Relaxed structures: IrRh4Al5

In IrRh4Al5, every Ir atom was replaced by Co, Ni or Ru. Each began in the structure of IrRh4Al5, and the atoms and the lattice relaxed within its symmetry.

IrRh4Al5 (P4/m), relaxed in r2SCAN:
{"group": "P4/m", "cell": {"a": 6.664, "c": 2.982}, "sites": [["Al", "1c", 0.5, 0.5, 0], ["Al", "4j", 0.1, 0.6986, 0], ["Ir", "1b", 0, 0, 0.5], ["Rh", "4k", 0.2006, 0.3997, 0.5]]}

CoRh4Al5 (P4/m), relaxed in r2SCAN:
{"group": "P4/m", "cell": {"a": 6.59, "c": 2.957}, "sites": [["Al", "1c", 0.5, 0.5, 0], ["Al", "4j", 0.0976, 0.71, 0], ["Co", "1b", 0, 0, 0.5], ["Rh", "4k", 0.1982, 0.3998, 0.5]]}

NiRh4Al5 (P4/m), relaxed in r2SCAN:
{"group": "P4/m", "cell": {"a": 6.613, "c": 2.962}, "sites": [["Al", "1c", 0.5, 0.5, 0], ["Al", "4j", 0.0985, 0.7083, 0], ["Ni", "1b", 0, 0, 0.5], ["Rh", "4k", 0.1981, 0.4012, 0.5]]}

RuRh4Al5 (P4/m), relaxed in r2SCAN:
{"group": "P4/m", "cell": {"a": 6.645, "c": 2.984}, "sites": [["Al", "1c", 0.5, 0.5, 0], ["Al", "4j", 0.0993, 0.7055, 0], ["Rh", "4k", 0.2003, 0.4045, 0.5], ["Ru", "1b", 0, 0, 0.5]]}
